Relaxed structures: CuFeCl4

In CuFeCl4, every Fe atom was replaced by Al, Mn or Ni. Each began in the structure of CuFeCl4, and the atoms and the lattice relaxed within its symmetry.

CuFeCl4 (Cmmm), spin-polarized, relaxed in PBEsol (GPAW):
{"group": "Cmmm", "cell": {"a": 7.921, "b": 8.814, "c": 3.463}, "sites": [["Cl", "4h", 0.1956, 0, 0.5], ["Cl", "4i", 0, 0.3136, 0], ["Cu", "2a", 0, 0, 0], ["Fe", "2c", 0, 0.5, 0.5]]}

CuAlCl4 (Cmmm), unstable to distortion according to a learned potential, relaxed in PBEsol (GPAW):
{"group": "Cmmm", "cell": {"a": 7.786, "b": 9.118, "c": 3.471}, "sites": [["Al", "2c", 0, 0.5, 0.5], ["Cl", "4h", 0.2031, 0, 0.5], ["Cl", "4i", 0, 0.3243, 0], ["Cu", "2a", 0, 0, 0]]}

CuNiCl4 (Cmmm), held on the lattice of CuFeCl4, spin-polarized, relaxed in PBEsol (GPAW):
{"group": "Cmmm", "cell": {"a": 7.922, "b": 8.817, "c": 3.463}, "sites": [["Cl", "4h", 0.1934, 0, 0.5], ["Cl", "4i", 0, 0.3265, 0], ["Cu", "2a", 0, 0, 0], ["Ni", "2c", 0, 0.5, 0.5]]}
